Monoclinic ZnCd5Se3TeS2 from first principles

ZnCd5Se3TeS2 was derived from MgCd5Se3Te3 (Pm; itself made from CdTe by substitution) by replacing Mg by Zn, then replacing 66.7% of the Te by S in an ordered pattern.

The geometry is from PBEsol (VASP, 450 eV cutoff) under symmetry constraints. Single-point runs followed with the hybrid HSE06 (VASP). Values from the machine-learned potential PET-MAD-S 1.6 follow a separate relaxation.

Computing times, on virtual CPUs of a shared Intel Xeon server
Method | k-points | One run
PBEsol (VASP) | 3×6×2 | not given
r2SCAN (GPAW) | 3×6×2 | 5.1 min on 8 CPUs
HSE06 (VASP) | 2×3×1 | not given
M06-SX (VASP) | 2×3×1 | not given
PET-MAD-S 1.6 | n/a | under 1 s on 1 CPU
One run is the wall time to compute the 12-atom cell from scratch, at fixed geometry with those k-points, plus any analysis of its bands, orbitals and charges, which differs between methods.

Spin-orbit coupling is left out of the properties listed below, though the crystal holds Te. The formation energy's elemental references include the S8 molecule.

Monoclinic, Pm (No. 6), with a = 7.337 Å, b = 4.239 Å, c = 10.359 Å, β = 90.0°
Zn 1a (0.665, 0, 0.3397)
Se 1b (0.520, 1/2, 0.2632), 1a (0.979, 0, 0.2461), 1b (0.824, 1/2, 0.9062)
Cd 1a (0.001, 0, 0.9903), 1b (0.498, 1/2, 0.0101), 1b (0.809, 1/2, 0.6524), 1b (0.167, 1/2, 0.3203), 1a (0.362, 0, 0.6873)
Te 1b (0.172, 1/2, 0.5871)
S 1a (0.339, 0, 0.9310), 1a (0.664, 0, 0.5662)

Property | PBEsol | HSE06 | PET-MAD-S 1.6
Band gap (eV) | 0.30 | 1.35 | n/a
Formation energy (eV/atom) | −0.539 | n/a | −0.745
Volume per atom (Å³) | 26.85 | n/a | 27.44
Bulk modulus (GPa) | 54 | n/a | 51

In PBEsol the gap is direct; the valence edge is mainly Te p; the conduction edge is mainly Cd s and Se s.

At 0 K, PBEsol finds no imaginary vibration at the zone centre. Its PBEsol energy of mixing from ZnCd5Se3Te3 and ZnCd5Se3S3 in the Pm structure is +11 meV/atom.